Relaxed structures: CrRhPd6

In CrRhPd6, every Cr atom was replaced by V, Mn or W. Each began in the structure of CrRhPd6, and the atoms and the lattice relaxed within its symmetry.

VRhPd6 (P4/mmm), spin-polarized, relaxed in r2SCAN:
{"group": "P4/mmm", "cell": {"a": 5.47, "c": 3.91}, "sites": [["Pd", "2f", 0, 0.5, 0], ["Pd", "4k", 0.247, 0.247, 0.5], ["Rh", "1c", 0.5, 0.5, 0], ["V", "1a", 0, 0, 0]]}

MnRhPd6 (P4/mmm), spin-polarized, relaxed in r2SCAN (doubtful):
{"group": "P4/mmm", "cell": {"a": 5.493, "c": 3.923}, "sites": [["Mn", "1a", 0, 0, 0], ["Pd", "2f", 0, 0.5, 0], ["Pd", "4k", 0.2501, 0.2501, 0.5], ["Rh", "1c", 0.5, 0.5, 0]]}

WRhPd6 (P4/mmm), relaxed in r2SCAN:
{"group": "P4/mmm", "cell": {"a": 5.529, "c": 3.852}, "sites": [["Pd", "2f", 0, 0.5, 0], ["Pd", "4k", 0.2448, 0.2448, 0.5], ["Rh", "1c", 0.5, 0.5, 0], ["W", "1a", 0, 0, 0]]}
